In2Ga2Sb3P (P-42m)

In2Ga2Sb3P was built from InSb (F-43m) by replacing 25% of the Sb by P in an ordered pattern, then making a 2 + 2 superlattice of In and Ga (001) planes (on the ordered crystal's own axes).

The geometry is from r2SCAN (our DFT code, 500 eV cutoff) under symmetry constraints. Values from LDA (our DFT code) and the machine-learned potential PET-OMAD-S follow a separate relaxation.

Computing times, on virtual CPUs of a shared Intel Xeon (Granite Rapids) server
Method | k-points | One run
r2SCAN (our DFT code) | 6×6×3 | 4.1 min on 2 CPUs
r2SCAN (VASP) | 6×6×3 | not given
LDA (our DFT code) | 6×6×3 | 5.3 min on 1 CPU
PET-OMAD-S | n/a | under 1 s on 1 CPU
One run is the wall time to compute the 16-atom cell from scratch, at fixed geometry with those k-points, plus any analysis of its bands, orbitals and charges, which differs between methods.

The density of states is a broadened average over interpolated bands, and can be 20% or more from the value at the Fermi level itself. The formation energy's elemental references include orthorhombic P.

Tetragonal, P-42m (No. 111), with a = 6.164 Å, c = 12.421 Å
Ga 4n (0.236, 0.236, 0.6230)
In 4n (0.237, 0.237, 0.1402)
P 2g (0, 0, 0.2684)
Sb 2e (0, 1/2, 0), 2f (0, 1/2, 1/2), 2h (1/2, 1/2, 0.2668)

Band gap (eV): r2SCAN gives 0.09, LDA gives 0.00
Formation energy (eV/atom): r2SCAN gives −0.228, LDA gives −0.101, PET-OMAD-S gives −0.104
Volume per atom (Å³): r2SCAN gives 29.50, LDA gives 28.24, PET-OMAD-S gives 29.05
Bulk modulus (GPa): PET-OMAD-S gives 50
Density of states within 0.4 eV of E_F (states/eV per atom): LDA gives 0.06

The r2SCAN gap is so narrow that the bands may be crossed or inverted.

At 0 K, PET-OMAD-S finds no imaginary vibration in a supercell of 64 atoms.